Relaxed structures: La5YO9

In La5YO9, every Y atom was replaced by Al or Sc. Each began in the structure of La5YO9, and the atoms and the lattice relaxed within its symmetry.

La5YO9 (P3m1), relaxed in PBEsol (VASP):
{"group": "P3m1", "cell": {"a": 3.865, "c": 17.973}, "sites": [["La", "1a", 0, 0, 0.5797], ["La", "1a", 0, 0, 0.92], ["La", "1b", "1/3", "2/3", 0.0873], ["La", "1b", "1/3", "2/3", 0.4065], ["La", "1b", "1/3", "2/3", 0.7469], ["O", "1a", 0, 0, 0.1265], ["O", "1a", 0, 0, 0.4457], ["O", "1a", 0, 0, 0.7862], ["O", "1b", "1/3", "2/3", 0.2228], ["O", "1b", "1/3", "2/3", 0.5441], ["O", "1b", "1/3", "2/3", 0.8844], ["O", "1c", "2/3", "1/3", 0.0066], ["O", "1c", "2/3", "1/3", 0.3276], ["O", "1c", "2/3", "1/3", 0.6662], ["Y", "1a", 0, 0, 0.2494]]}

La5AlO9 (P3m1), unstable to distortion according to a learned potential, relaxed in PBEsol (VASP):
{"group": "P3m1", "cell": {"a": 3.83, "c": 17.564}, "sites": [["Al", "1a", 0, 0, 0.2456], ["La", "1a", 0, 0, 0.5704], ["La", "1a", 0, 0, 0.9233], ["La", "1b", "1/3", "2/3", 0.097], ["La", "1b", "1/3", "2/3", 0.3899], ["La", "1b", "1/3", "2/3", 0.7438], ["O", "1a", 0, 0, 0.1431], ["O", "1a", 0, 0, 0.435], ["O", "1a", 0, 0, 0.7887], ["O", "1b", "1/3", "2/3", 0.2347], ["O", "1b", "1/3", "2/3", 0.5374], ["O", "1b", "1/3", "2/3", 0.8899], ["O", "1c", "2/3", "1/3", 0.0192], ["O", "1c", "2/3", "1/3", 0.3162], ["O", "1c", "2/3", "1/3", 0.6658]]}

La5ScO9 (P3m1), unstable to distortion according to a learned potential, relaxed in PBEsol (VASP):
{"group": "P3m1", "cell": {"a": 3.844, "c": 17.73}, "sites": [["La", "1a", 0, 0, 0.5743], ["La", "1a", 0, 0, 0.9219], ["La", "1b", "1/3", "2/3", 0.0929], ["La", "1b", "1/3", "2/3", 0.3972], ["La", "1b", "1/3", "2/3", 0.7451], ["O", "1a", 0, 0, 0.1352], ["O", "1a", 0, 0, 0.4397], ["O", "1a", 0, 0, 0.7877], ["O", "1b", "1/3", "2/3", 0.2288], ["O", "1b", "1/3", "2/3", 0.5402], ["O", "1b", "1/3", "2/3", 0.8876], ["O", "1c", "2/3", "1/3", 0.014], ["O", "1c", "2/3", "1/3", 0.3214], ["O", "1c", "2/3", "1/3", 0.666], ["Sc", "1a", 0, 0, 0.2478]]}
